Relaxed structures: NbAl12

In NbAl12, one Al atom in 24 was replaced by Zn or Ga. All runs used one cell of 26 atoms, in which the atoms and the lattice relaxed.

Zn substituting for Al in NbAl12 (Im-3), 1 in 24, relaxed in PBEsol (GPAW):
26
Lattice="0 0 -7.6071 0.0306 -7.6308 0 -7.59 0.0305 0" pbc="T T T"
Al -2.33 -7.614 -6.198
Al -3.771 -5.212 -6.181
Al -3.792 -2.384 -6.155
Al -5.231 0.018 -6.203
Al 0.023 -6.215 -5.26
Al 0.006 -1.418 -5.255
Al -6.14 -3.79 -5.223
Al -1.427 -3.819 -5.216
Al -5.191 -6.178 -3.804
Al -2.367 -6.182 -3.804
Nb -3.787 -3.816 -3.804
Al -5.192 -1.438 -3.804
Al -2.377 -1.438 -3.804
Al -6.14 -3.79 -2.384
Al -1.427 -3.819 -2.392
Al 0.006 -1.418 -2.353
Al 0.023 -6.215 -2.348
Al -3.792 -2.384 -1.452
Al -2.33 -7.614 -1.409
Al -3.771 -5.212 -1.426
Al -5.231 0.018 -1.404
Zn -6.151 -5.198 0
Al -1.329 -5.24 0
Al -1.414 -2.355 0
Al -6.179 -2.348 0
Nb -0.001 -0.005 0

Ga substituting for Al in NbAl12 (Im-3), 1 in 24, relaxed in PBEsol (GPAW):
26
Lattice="0 0 -7.622 0.0137 -7.6252 0 -7.6013 0.0137 0" pbc="T T T"
Al -2.346 -7.619 -6.215
Al -3.791 -5.221 -6.173
Al -3.798 -2.401 -6.175
Al -5.231 0.002 -6.208
Al -7.594 -1.394 -5.261
Al 0.001 -6.22 -5.245
Al -6.161 -3.798 -5.221
Al -1.431 -3.814 -5.219
Al -5.208 -6.179 -3.811
Al -2.395 -6.188 -3.811
Nb -3.798 -3.816 -3.811
Al -5.198 -1.44 -3.811
Al -2.389 -1.447 -3.811
Al 0.001 -6.22 -2.377
Al -6.161 -3.798 -2.401
Al -1.431 -3.814 -2.403
Al -7.594 -1.394 -2.361
Al -2.346 -7.619 -1.407
Al -3.791 -5.221 -1.449
Al -3.798 -2.401 -1.447
Al -5.231 0.002 -1.414
Nb -7.583 -7.598 0
Ga -6.179 -5.219 0
Al -1.388 -5.238 0
Al -1.405 -2.358 0
Al -6.188 -2.34 0
